TiRu2IrO8 (P2/m)

The starting structure is that of IrO2 (P4_2/mnm), with 1/2 of the Ir replaced by Ru and 1/4 of the Ir replaced by Ti in one ordered arrangement.

PBE: plane-wave DFT (VASP), gave the structure
SevenNet-0: machine-learned potential, relaxed for itself
r2SCAN+rVV10: meta-GGA DFT (VASP), at the PBE geometry

Computing times, on virtual CPUs of a shared server
Method | k-points | One run
PBE (VASP) | 6×9×3 | 3 min on 2 CPUs
r2SCAN+rVV10 (VASP) | 6×9×3 | 4.4 min on 4 CPUs
SevenNet-0 | n/a | under 1 s on 1 CPU
One run is the wall time to compute the 12-atom cell from scratch, at fixed geometry with those k-points, plus any analysis of its bands, orbitals and charges, which differs between methods.

The density of states is a broadened average over interpolated bands, and can be 20% or more from the value at the Fermi level itself.

Property | Method and value
Formation energy (eV/atom) | PBE gives −1.451, SevenNet-0 gives −1.449
Volume per atom (Å³) | PBE gives 10.79, SevenNet-0 gives 10.85
Bulk modulus (GPa) | SevenNet-0 gives 232
Density of states within 0.4 eV of E_F (states/eV per atom) | PBE gives 0.60, r2SCAN+rVV10 gives 0.54

It has no band gap in PBE, and the states at the Fermi level are mainly Ru d and O p. Local-orbital vdW-DF2 in the program SIESTA disagrees on the formation energy, giving −1.874 eV/atom.

At 0 K, SevenNet-0 finds it unstable, with imaginary vibration at the zone centre (down to 95i cm⁻¹).

The crystal is monoclinic (P2/m). Its primitive cell in POSCAR format:
TiRu2IrO8
1.0
-4.5579 0 0
0 0 3.112
-0.0005 9.1245 0
O Ti Ru Ir
8 1 2 1
Direct
0.3068 0 0.6549
0.8058 0.5 0.5967
0.6919 0 0.8473
0.1945 0.5 0.9026
0.3081 0 0.1527
0.8055 0.5 0.0974
0.6932 0 0.3451
0.1942 0.5 0.4033
0 0 0.5
0.5017 0.5 0.752
0.4983 0.5 0.248
0 0 0